WCr2Si6 (C222)

The starting structure is that of CrSi2 (P6_222), with 1/3 of the Cr replaced by W in one ordered arrangement.

How was it computed?
PBEsol: plane-wave DFT (GPAW), gave the structure
PET-OMat-S: machine-learned potential, relaxed for itself
r2SCAN: meta-GGA DFT (VASP), at the PBEsol geometry

Computing times, on virtual CPUs of a shared server
Method | k-points | One run
PBEsol (GPAW) | 7×7×4 | 3.3 min on 2 CPUs
r2SCAN (VASP) | 7×7×4 | not given
PET-OMat-S | n/a | under 1 s on 1 CPU
One run is the wall time to compute the 9-atom cell from scratch, at fixed geometry with those k-points, plus any analysis of its bands, orbitals and charges, which differs between methods.

The properties listed below are for a state with no moment on Cr. Spin-orbit coupling is left out of the properties listed below, though the crystal holds W.

Where are the atoms?
The crystal is orthorhombic, C222 (No. 21), with a = 4.480 Å, b = 7.711 Å, c = 6.415 Å. Its sites are Si 8l (0.244, 0.085, 0.660), 4g (0, 0.167, 0); Cr 4k (1/4, 1/4, 0.335); W 2b (0, 1/2, 0).

What does the calculation predict?
Property | PBEsol | PET-OMat-S | r2SCAN
Band gap (eV) | 0.15 | n/a | 0.39
Formation energy (eV/atom) | −0.412 | −0.294 | n/a
Volume per atom (Å³) | 12.31 | 12.55 | n/a
Bulk modulus (GPa) | 217 | 210 | n/a
Harmonic-mean hole mass (m_e) | n/a | n/a | 0.76
Shear modulus (GPa) | 159 | 133 | n/a
Debye temperature from elasticity (K) | 688 | 632 | n/a
Highest TO phonon at Γ (cm⁻¹) | 476 | 461 | n/a

What is known of its stability?
At 0 K, PBEsol finds no imaginary vibration at the zone centre.